Relaxed structures: YSc2In2N5

A uniaxial stress strained YSc2In2N5 along [1-100]. Positive strain is tensile. The atoms and the rest of the lattice relaxed, so that the only stress is the imposed one.

YSc2In2N5 (R3m), -0.75% uniaxial strain along [1-100], relaxed in PBE (VASP):
{"group": "Cm", "cell": {"a": 5.701, "b": 3.325, "c": 13.541, "beta": 97.94}, "sites": [["In", "2a", 0.1999, 0, 0.5982], ["In", "2a", 0.2987, 0.5, 0.3942], ["N", "2a", 0.0963, 0, 0.2905], ["N", "2a", 0.1999, 0.5, 0.1022], ["N", "2a", 0.3023, 0, 0.9102], ["N", "2a", 0.4007, 0.5, 0.6989], ["N", "2a", 0.4987, 0, 0.4951], ["Sc", "2a", 0.0021, 0, 0.0076], ["Sc", "2a", 0.4002, 0, 0.1996], ["Y", "2a", 0.1011, 0.5, 0.8034]]}

YSc2In2N5 (R3m), +0.75% uniaxial strain along [1-100], relaxed in PBE (VASP):
{"group": "Cm", "cell": {"a": 5.787, "b": 3.311, "c": 13.517, "beta": 98.35}, "sites": [["In", "2a", 0.199, 0, 0.5983], ["In", "2a", 0.2974, 0.5, 0.3943], ["N", "2a", 0.0974, 0, 0.2905], ["N", "2a", 0.2015, 0.5, 0.1022], ["N", "2a", 0.3044, 0, 0.9101], ["N", "2a", 0.3987, 0.5, 0.699], ["N", "2a", 0.498, 0, 0.4951], ["Sc", "2a", 0.0028, 0, 0.0076], ["Sc", "2a", 0.3995, 0, 0.1997], ["Y", "2a", 0.1012, 0.5, 0.8034]]}

YSc2In2N5 (R3m), +1.5% uniaxial strain along [1-100], relaxed in PBE (VASP):
{"group": "Cm", "cell": {"a": 5.83, "b": 3.305, "c": 13.509, "beta": 98.59}, "sites": [["In", "2a", 0.2034, 0, 0.6057], ["In", "2a", 0.3014, 0.5, 0.4017], ["N", "2a", 0.0023, 0.5, 0.505], ["N", "2a", 0.1024, 0, 0.301], ["N", "2a", 0.1944, 0.5, 0.09], ["N", "2a", 0.2975, 0, 0.8979], ["N", "2a", 0.4019, 0.5, 0.7096], ["Sc", "2a", 0.1011, 0.5, 0.8002], ["Sc", "2a", 0.4969, 0.5, 0.9923], ["Y", "2a", 0.3987, 0, 0.1966]]}

YSc2In2N5 (R3m), +1.5% uniaxial strain along [1-100], other dimensions held, relaxed in PBE (VASP):
{"group": "Cm", "cell": {"a": 5.83, "b": 3.316, "c": 13.536, "beta": 98.26}, "sites": [["In", "2a", 0.203, 0, 0.6057], ["In", "2a", 0.3009, 0.5, 0.4017], ["N", "2a", 0.0022, 0.5, 0.5049], ["N", "2a", 0.1011, 0, 0.3009], ["N", "2a", 0.1948, 0.5, 0.0901], ["N", "2a", 0.2983, 0, 0.8979], ["N", "2a", 0.403, 0.5, 0.7096], ["Sc", "2a", 0.1014, 0.5, 0.8002], ["Sc", "2a", 0.4971, 0.5, 0.9924], ["Y", "2a", 0.3982, 0, 0.1966]]}
